Magnetic moments of SrCr2Ga3 (Cmcm)

The starting structure is that of EuCo2Ga3 (Cmcm), with Co replaced by Cr, and Eu replaced by Sr.

Method
VASP relaxed the atoms and the lattice in PBE, with PBE PAW potentials (Cr_pv, Ga_d, Sr_sv), a 520 eV cutoff, Gaussian smearing of 0.1 eV and 4×4×5 k-points along the computed cell's own vectors. The spins are collinear and spin–orbit coupling is left out, so no moment has an orbital part. An atom's moment is the part within a sphere round it, so the atoms' moments needn't add up to the cell's. In a test, such moments on V to Ni lay typically 0.2 to 0.4 μB from measured ordered moments. In a test, a search of spin orders like the one below ended with antiparallel spins for three in four known antiferromagnets, and with parallel ones for seven in eight ferromagnets.

Computing times, on virtual CPUs of a shared server
Method | k-points | Work | Runs | Total CPU time
PBE (VASP) | 4×4×5 | 1 cell of 12 atoms, relaxed | 7 | 2.8 h
A total includes any relaxation, mostly from another method's geometry, and further runs for band edges, spin states, other properties or references, whose cells and meshes can differ.

The PBE formation energy is against the pure elements, each relaxed by the same method, and has no fitted corrections. In a test on known compounds, such values lay typically 0.05 eV per atom from measured enthalpies, and over 0.18 in one case of ten. It doesn't show whether the crystal is stable against other compounds.

Structure
The crystal is orthorhombic (Cmcm). Its 12-atom cell in JSON:
{"lattice_angstrom": [[5.2589, -4.2972, 0.0], [5.2589, 4.2972, 0.0], [0.0, 0.0, 5.0578]], "species": ["Cr", "Cr", "Cr", "Cr", "Ga", "Ga", "Ga", "Ga", "Ga", "Ga", "Sr", "Sr"], "fractional": [[0.7913, 0.7913, 0.0], [0.2087, 0.2087, 0.5], [0.2087, 0.2087, 0.0], [0.7913, 0.7913, 0.5], [0.0563, 0.5276, 0.25], [0.9437, 0.4724, 0.75], [0.9578, 0.0422, 0.75], [0.0422, 0.9578, 0.25], [0.5276, 0.0563, 0.75], [0.4724, 0.9437, 0.25], [0.6688, 0.3312, 0.25], [0.3312, 0.6688, 0.75]]}

Spin moments in μB, in the same order of atoms:
PBE: 0.81 0.81 0.81 0.81 −0.04 −0.04 −0.05 −0.05 −0.04 −0.04 −0.01 −0.01

Results
Net spin moment of the 12-atom cell: PBE gives 3.06 μB
Formation energy: PBE gives −0.037 eV/atom
Volume: PBE gives 19.05 Å³ per atom

In PBE the state given has parallel spins, and no gap or one of under 0.1 eV. Its spins started with sizes of 3 μB on Cr. The crystal was first relaxed from a start with parallel spins, and two other patterns of signs were then tried at that geometry. The first state is the one given. The nearest other had antiparallel spins that cancel, and lay 3 meV per atom of Cr above it. So small a difference leaves the true order open. The relaxation kept the symmetry of the atoms and their starting spins. Any distortions of under 0.02 Å were then averaged out.